Relaxed structures: ZnSnP2

The Zn and Sn atoms of ZnSnP2 were arranged in different patterns on the sites that they share. All patterns used one cell of 16 atoms with 8 of these sites, and the atoms and the lattice relaxed.

ZnSnP2 (Fdd2), I-42d order, relaxed in LDA (VASP):
{"group": "Fdd2", "cell": {"a": 7.891, "b": 7.893, "c": 11.194}, "sites": [["P", "16b", 0.0127, 0.2373, 0.375], ["Sn", "8a", 0, 0, 0.75], ["Zn", "8a", 0, 0, 0.25]]}

ZnSnP2 (Aem2), relaxed in LDA (VASP):
{"group": "Aem2", "cell": {"a": 7.898, "b": 7.916, "c": 11.171}, "sites": [["P", "4c", 0.0146, 0.25, 0.8838], ["P", "4c", 0.4892, 0.25, 0.8669], ["P", "8d", 0.2324, 0.0129, 0.6249], ["Sn", "4b", 0.5, 0, 0.0077], ["Sn", "4c", 0.2334, 0.25, 0.2504], ["Zn", "4a", 0, 0, 0.4909], ["Zn", "4c", 0.2388, 0.25, 0.7505]]}

ZnSnP2 (Pmn21), relaxed in LDA (VASP):
{"group": "Pmn2_1", "cell": {"a": 3.972, "b": 7.903, "c": 5.572}, "sites": [["P", "2a", 0, 0.3581, 0.2671], ["P", "2a", 0, 0.8934, 0.232], ["Sn", "2a", 0, 0.6395, 0.4838], ["Zn", "2a", 0, 0.1112, 0.5171]]}
